Orthorhombic LuHf2NbO8 from first principles

LuHf2NbO8 was built from TiHf2NbO8 (Cmm2; itself made from TiO2 by substitution) by replacing Ti by Lu.

How was it computed?
LDA: plane-wave DFT (VASP), gave the structure
MACE-MPA-0: machine-learned potential, relaxed for itself
r2SCAN: meta-GGA DFT (VASP), at the LDA geometry

Computing times, on virtual CPUs of a shared server
Method | k-points | One run
LDA (VASP) | 7×7×6 | 4.4 min on 2 CPUs
r2SCAN (VASP) | 7×7×6 | 3.2 min on 6 CPUs
MACE-MPA-0 | n/a | under 1 s on 1 CPU
One run is the wall time to compute the 12-atom cell from scratch, at fixed geometry with those k-points, plus any analysis of its bands, orbitals and charges, which differs between methods.

Where are the atoms?
{"space_group": "Cmm2 (No. 35)", "abc_angstrom": [6.745, 6.831, 6.371], "angles": [90, 90, 90], "sites": [["O", "4e", 0, 0.3071, 0.7405], ["O", "4d", 0.2, 0, 0.9876], ["O", "4e", 0, 0.3169, 0.2598], ["O", "4d", 0.209, 0, 0.5139], ["Lu", "2a", 0, 0, 0.2508], ["Nb", "2b", 0, 0.5, 0.4973], ["Hf", "2b", 0, 0.5, 0.9969], ["Hf", "2a", 0, 0, 0.7514]]}

Lu has 6 O at 2.15 to 2.19 Å; Hf has 6 O at 2.02 to 2.10 Å; Nb has 6 O at 1.96 to 2.03 Å.

What does the calculation predict?
Band gap (eV): LDA gives 2.74, r2SCAN gives 3.24
Formation energy (eV/atom): LDA gives −3.688
Volume per atom (Å³): LDA gives 12.23, MACE-MPA-0 gives 12.90
Bulk modulus (GPa): MACE-MPA-0 gives 189
Harmonic-mean hole mass (m_e): LDA gives 2.67

In LDA the gap is direct; the valence edge is mainly O p; the conduction edge is mainly Nb d.

What is known of its stability?
At 0 K, MACE-MPA-0 finds no imaginary vibration in a supercell of 48 atoms.